Relaxed structures: Sn3N4

The amount of O in Sn3N4 was varied, by putting it in place of one N atom in cells of 28 and 14 atoms. In each cell the atoms and the lattice relaxed.

O substituting for N in Sn3N4 (Fd-3m), 6.25% O, relaxed in PBE (VASP):
28
Lattice="-4.5965 0 4.5965 -4.5974 -0.0013 -4.5974 -0.0013 -9.1891 -0.0013" pbc="T T T"
N -5.643 -8.151 -3.537
Sn -3.463 -7.975 -3.463
O -3.509 -1.087 -3.509
N -3.362 -5.806 -3.362
N -5.823 -3.334 -3.361
Sn -6.886 -6.894 -2.29
Sn -2.248 -2.352 -2.248
N -3.363 -7.969 -1.262
N -5.848 -1.235 -1.251
Sn -1.157 -8.037 -1.157
N -1.237 -5.834 -1.237
N -7.957 -3.334 -1.227
N -5.656 -5.655 -1.06
Sn -3.448 -5.745 -1.145
Sn -5.746 -3.445 -1.15
N -8.133 -8.151 -1.047
N -3.538 -3.54 -1.049
N -1.036 -1.059 -1.036
Sn -4.618 -9.182 -0.022
Sn -0.004 -4.584 -0.004
Sn -5.741 -5.745 1.149
N -3.529 -5.668 1.068
N -5.646 -3.54 1.058
Sn -1.206 -1.138 1.139
N -5.859 -7.969 1.233
Sn -3.443 -3.46 1.153
N -3.386 -1.232 1.21
Sn -3.458 -1.138 3.39

O substituting for N in Sn3N4 (Fd-3m), 12.5% O, relaxed in PBE (VASP):
14
Lattice="0 4.6106 4.6106 4.6255 -0.0149 4.6255 4.6106 4.6106 0" pbc="T T T"
Sn 1.144 1.196 1.144
Sn 3.415 3.467 1.144
N 3.365 3.359 3.365
Sn 1.144 3.467 3.415
N 5.862 5.856 3.365
Sn 3.468 1.142 3.468
Sn 4.603 4.618 4.603
N 8.205 5.627 5.689
O 5.682 8.149 5.682
N 5.845 3.376 5.845
N 3.365 5.856 5.862
Sn 6.97 6.862 6.97
N 5.689 5.627 8.205
N 8.205 8.142 8.205
